Relaxed structures: AgInPBr

Hydrostatic pressure was applied to AgInPBr. The atoms and the lattice relaxed at each pressure.

AgInPBr (I212121), relaxed in PBEsol:
{"group": "I2_12_12_1", "cell": {"a": 6.06, "b": 6.268, "c": 11.632}, "sites": [["Ag", "4c", 0, 0.25, 0.345], ["Br", "4b", 0.25, 0.0233, 0], ["In", "4c", 0, 0.25, 0.8393], ["P", "4a", 0.2356, 0.5, 0.25]]}

AgInPBr (I212121), at 2 GPa, relaxed in PBEsol:
{"group": "I2_12_12_1", "cell": {"a": 5.944, "b": 6.245, "c": 11.316}, "sites": [["Ag", "4c", 0, 0.25, 0.3539], ["Br", "4b", 0.25, 0.0231, 0], ["In", "4c", 0, 0.25, 0.8356], ["P", "4a", 0.2287, 0.5, 0.25]]}

AgInPBr (I212121), at 4 GPa, relaxed in PBEsol:
{"group": "I2_12_12_1", "cell": {"a": 5.828, "b": 6.253, "c": 11.056}, "sites": [["Ag", "4c", 0, 0.25, 0.3612], ["Br", "4b", 0.25, 0.0266, 0], ["In", "4c", 0, 0.25, 0.8316], ["P", "4a", 0.2221, 0.5, 0.25]]}
